Relaxed structures: MgO

In MgO, one Mg atom in 27 was replaced by Rh, Hf or Re. All runs used one cell of 54 atoms, in which the atoms and the lattice relaxed.

Rh substituting for Mg in MgO (Fm-3m), 1 in 27, spin-polarized, relaxed in r2SCAN:
{"group": "I4/mmm", "cell": {"a": 8.909, "c": 12.741}, "sites": [["Mg", "4e", 0, 0, 0.1627], ["Mg", "8h", 0.1667, 0.1667, 0], ["Mg", "8j", 0, 0.3334, 0.5], ["Mg", "16m", 0.1652, 0.1652, 0.3317], ["Mg", "16n", 0, 0.3333, 0.1663], ["O", "2a", 0, 0, 0], ["O", "4e", 0, 0, 0.3188], ["O", "8h", 0.1686, 0.1686, 0.5], ["O", "8i", 0, 0.3337, 0], ["O", "16m", 0.168, 0.168, 0.1648], ["O", "16n", 0, 0.3328, 0.3333], ["Rh", "2b", 0, 0, 0.5]]}

Rh substituting for Mg in MgO (Fm-3m), 1 in 27, spin-polarized, relaxed in PBEsol:
{"group": "I4/mmm", "cell": {"a": 8.924, "c": 12.764}, "sites": [["Mg", "4e", 0, 0, 0.1626], ["Mg", "8h", 0.1668, 0.1668, 0], ["Mg", "8j", 0, 0.3331, 0.5], ["Mg", "16m", 0.165, 0.165, 0.3319], ["Mg", "16n", 0, 0.3333, 0.1664], ["O", "2a", 0, 0, 0], ["O", "4e", 0, 0, 0.3191], ["O", "8h", 0.1677, 0.1677, 0.5], ["O", "8i", 0, 0.3337, 0], ["O", "16m", 0.1681, 0.1681, 0.1647], ["O", "16n", 0, 0.3328, 0.3334], ["Rh", "2b", 0, 0, 0.5]]}

Rh substituting for Mg in MgO (Fm-3m), 1 in 27, spin-polarized, relaxed in r2SCAN+D3(BJ)-ATM:
{"group": "I4/mmm", "cell": {"a": 8.883, "c": 12.7}, "sites": [["Mg", "4e", 0, 0, 0.1627], ["Mg", "8h", 0.1667, 0.1667, 0], ["Mg", "8j", 0, 0.3335, 0.5], ["Mg", "16m", 0.1652, 0.1652, 0.3317], ["Mg", "16n", 0, 0.3333, 0.1663], ["O", "2a", 0, 0, 0], ["O", "4e", 0, 0, 0.3188], ["O", "8h", 0.1687, 0.1687, 0.5], ["O", "8i", 0, 0.3337, 0], ["O", "16m", 0.168, 0.168, 0.1648], ["O", "16n", 0, 0.3328, 0.3334], ["Rh", "2b", 0, 0, 0.5]]}

Hf substituting for Mg in MgO (Fm-3m), 1 in 27, spin-polarized, relaxed in r2SCAN:
{"group": "Fm-3m", "cell": {"a": 12.694}, "sites": [["Hf", "4a", 0, 0, 0], ["Mg", "24e", 0, 0, 0.3345], ["Mg", "32f", 0.1666, 0.1666, 0.3334], ["Mg", "48h", 0, 0.168, 0.168], ["O", "4b", 0, 0, 0.5], ["O", "24e", 0, 0, 0.1749], ["O", "32f", 0.1667, 0.1667, 0.1667], ["O", "48i", 0, 0.1666, 0.3334]]}

Hf substituting for Mg in MgO (Fm-3m), 1 in 27, spin-polarized, relaxed in PBEsol:
{"group": "Fm-3m", "cell": {"a": 12.758}, "sites": [["Hf", "4a", 0, 0, 0], ["Mg", "24e", 0, 0, 0.3345], ["Mg", "32f", 0.1667, 0.1667, 0.3333], ["Mg", "48h", 0, 0.1689, 0.1689], ["O", "4b", 0, 0, 0.5], ["O", "24e", 0, 0, 0.1707], ["O", "32f", 0.1665, 0.1665, 0.1665], ["O", "48i", 0, 0.1665, 0.3335]]}

Hf substituting for Mg in MgO (Fm-3m), 1 in 27, spin-polarized, relaxed in r2SCAN+D3(BJ)-ATM:
{"group": "Fm-3m", "cell": {"a": 12.655}, "sites": [["Hf", "4a", 0, 0, 0], ["Mg", "24e", 0, 0, 0.3345], ["Mg", "32f", 0.1666, 0.1666, 0.3334], ["Mg", "48h", 0, 0.168, 0.168], ["O", "4b", 0, 0, 0.5], ["O", "24e", 0, 0, 0.175], ["O", "32f", 0.1667, 0.1667, 0.1667], ["O", "48i", 0, 0.1666, 0.3334]]}

Re substituting for Mg in MgO (Fm-3m), 1 in 27, spin-polarized, relaxed in r2SCAN:
{"group": "Fm-3m", "cell": {"a": 12.642}, "sites": [["Mg", "24e", 0, 0, 0.3344], ["Mg", "32f", 0.1666, 0.1666, 0.3334], ["Mg", "48h", 0, 0.1667, 0.1667], ["O", "4b", 0, 0, 0.5], ["O", "24e", 0, 0, 0.1728], ["O", "32f", 0.1665, 0.1665, 0.1665], ["O", "48i", 0, 0.1666, 0.3334], ["Re", "4a", 0, 0, 0]]}

Re substituting for Mg in MgO (Fm-3m), 1 in 27, spin-polarized, relaxed in PBEsol:
{"group": "Fm-3m", "cell": {"a": 12.662}, "sites": [["Mg", "24e", 0, 0, 0.3343], ["Mg", "32f", 0.1666, 0.1666, 0.3334], ["Mg", "48h", 0, 0.1666, 0.1666], ["O", "4b", 0, 0, 0.5], ["O", "24e", 0, 0, 0.1721], ["O", "32f", 0.1665, 0.1665, 0.1665], ["O", "48i", 0, 0.1666, 0.3334], ["Re", "4a", 0, 0, 0]]}

Re substituting for Mg in MgO (Fm-3m), 1 in 27, spin-polarized, relaxed in r2SCAN+D3(BJ)-ATM:
{"group": "Fm-3m", "cell": {"a": 12.603}, "sites": [["Mg", "24e", 0, 0, 0.3344], ["Mg", "32f", 0.1666, 0.1666, 0.3334], ["Mg", "48h", 0, 0.1667, 0.1667], ["O", "4b", 0, 0, 0.5], ["O", "24e", 0, 0, 0.1729], ["O", "32f", 0.1665, 0.1665, 0.1665], ["O", "48i", 0, 0.1666, 0.3334], ["Re", "4a", 0, 0, 0]]}
